Tetragonal CoInAlSe4 from first principles

This crystal was modelled from MgInAlSe4 (I-4) by replacing Mg by Co.

Method
Structure relaxed by HSE06 in the program VASP. Also run on that structure: the hybrid CAM-B3LYP (VASP). Relaxed separately: r2SCAN (VASP) and the machine-learned potential SevenNet-0.

Computing times, on virtual CPUs of a shared AMD EPYC server
Method | k-points | One run
HSE06 (VASP) | 3×3×3 | 25 min on 16 CPUs
r2SCAN (VASP) | 6×6×6 | 6.8 min on 16 CPUs
CAM-B3LYP (VASP) | 3×3×3 | 14 min on 12 CPUs
SevenNet-0 | n/a | under 1 s on 1 CPU
One run is the wall time to compute the 7-atom cell from scratch, at fixed geometry with those k-points, plus any analysis of its bands, orbitals and charges, which differs between methods. Semilocal runs correct the energies, forces and stresses of HSE06 (VASP) for a coarse k-mesh, and a single run's time leaves them out.

CAM-B3LYP is a long-range-corrected hybrid that was made for molecules, and leaves out a solid's screening. CAM-B3LYP typically makes a semiconductor's gap 2.5 eV too wide. The HSE06 k-mesh is coarse, which can put its gap about 0.05 eV off. Bulk CoInAlSe4 was computed with parallel spins. At its relaxed geometry under PBEsol, one antiparallel start ends within 15 meV per magnetic atom, so the true order is left open. That test may not hold for HSE06, which finds much larger moments.

Structure
The crystal is tetragonal (I-4). Its primitive cell in extended XYZ format, in Å:
7
Lattice="-2.8847 2.8847 5.497 2.8847 -2.8847 5.497 2.8847 2.8847 -5.497" pbc="T T T"
Co 0 0 0
Al 2.885 0 2.749
Se 1.379 4.388 1.495
Se 1.503 1.506 4.002
Se 1.506 -1.503 6.992
Se 1.381 1.379 -1.495
In 0 0 5.497

Al has 4 Se at 2.40 Å; In has 4 Se at 2.60 Å; Co has 4 Se at 2.46 Å.

Properties
Band gap (eV): HSE06 gives 2.52, r2SCAN gives 1.38, CAM-B3LYP gives 5.05
Formation energy (eV/atom): HSE06 gives −0.845, r2SCAN gives −0.717, SevenNet-0 gives −0.512
Spin moment per atom (μB): HSE06 gives 0.43, r2SCAN gives 0.43, CAM-B3LYP gives 0.43
Volume per atom (Å³): HSE06 gives 26.14, r2SCAN gives 25.71, SevenNet-0 gives 26.02
Bulk modulus (GPa): SevenNet-0 gives 27

In HSE06 the valence edge is mainly Se p.

Stability
At 0 K, SevenNet-0 finds no imaginary vibration in a supercell of 56 atoms.